BaSrW2O6 (P4/mmm)

BaSrW2O6 was modelled from BaSrV2O6 (P4/mmm; itself made from SrVO3 by substitution) by replacing V by W.

Structure relaxed by PBEsol in the program VASP. Relaxed separately: the machine-learned potential PET-OMat-S.

Computing times, on virtual CPUs of a shared server
Method | k-points | One run
PBEsol (VASP) | 9×9×4 | 3.1 min on 1 CPU
r2SCAN (VASP) | 9×9×4 | 3.8 min on 2 CPUs
PET-OMat-S | n/a | under 1 s on 1 CPU
One run is the wall time to compute the 10-atom cell from scratch, at fixed geometry with those k-points, plus any analysis of its bands, orbitals and charges, which differs between methods.

A machine-learned potential finds that this structure, once disturbed, distorts and gains at least 9 meV per atom. The density of states is a broadened average over interpolated bands, and can be 20% or more from the value at the Fermi level itself.

The crystal is tetragonal (P4/mmm). Its primitive cell in POSCAR format:
BaSrW2O6
1.0
3.9997 0 0
0 3.9997 0
0 0 8.0186
O W Sr Ba
6 2 1 1
Direct
0.5 0 0.2429
0.5 0.5 0
0 0.5 0.2429
0.5 0 0.7571
0.5 0.5 0.5
0 0.5 0.7571
0.5 0.5 0.2469
0.5 0.5 0.7531
0 0 0
0 0 0.5

Method | Formation energy (eV/atom) | Volume per atom (Å³) | Bulk modulus (GPa) | Density of states at E_F (states/eV per atom)
PBEsol | −2.474 | 12.83 | n/a | 0.32
PET-OMat-S | n/a | 14.22 | 151 | n/a

It has no band gap in PBEsol, and the states at the Fermi level are mainly W d.

At 0 K, PET-OMat-S finds it unstable, with imaginary vibration at the zone centre (down to 191i cm⁻¹).